Relaxed structures: MgCd2HgTe4

Shear strain was applied to MgCd2HgTe4 between [010] and [100]. The strain is the decrease of the right angle between them, in hundredths of a radian. Indices refer to the conventional cell of the ordered crystal (Pm). On the hexagonal axes of the simpler crystal in which Mg and Hg aren't told apart, [010] is of the type <11-20> and [100] is of the type <10-10>. Only the atoms relaxed in the strained cells.

MgCd2HgTe4 (Pm), +1.12% shear strain between [010] and [100], relaxed in LDA (VASP):
8
Lattice="0.0439 7.8391 0 4.552 0.0255 0 -0.0145 -2.5948 -7.4158" pbc="T T T"
Hg -0.011 -2.592 -7.414
Te 2.26 -1.25 -6.486
Te 4.565 2.629 -6.495
Cd 0.02 2.627 -3.714
Cd 2.318 6.541 -3.707
Te 4.545 0.026 -2.792
Te 2.292 3.929 -2.762
Mg 2.308 3.951 0

MgCd2HgTe4 (Pm), +2.25% shear strain between [010] and [100], relaxed in LDA (VASP):
8
Lattice="0.0882 7.8391 0 4.552 0.0512 0 -0.0292 -2.5948 -7.4158" pbc="T T T"
Hg -0.023 -2.592 -7.414
Te 2.243 -1.238 -6.486
Te 4.579 2.654 -6.495
Cd 0.04 2.628 -3.714
Cd 2.36 6.555 -3.707
Te 4.538 0.052 -2.792
Te 2.307 3.943 -2.762
Mg 2.34 3.964 0

MgCd2HgTe4 (Pm), +3.38% shear strain between [010] and [100], relaxed in LDA (VASP):
8
Lattice="0.1325 7.8391 0 4.552 0.0769 0 -0.0439 -2.5948 -7.4158" pbc="T T T"
Hg -0.035 -2.592 -7.414
Te 2.227 -1.225 -6.486
Te 4.593 2.68 -6.495
Cd 0.06 2.628 -3.714
Cd 2.402 6.567 -3.708
Te 4.531 0.078 -2.793
Te 2.322 3.956 -2.762
Mg 2.373 3.976 0
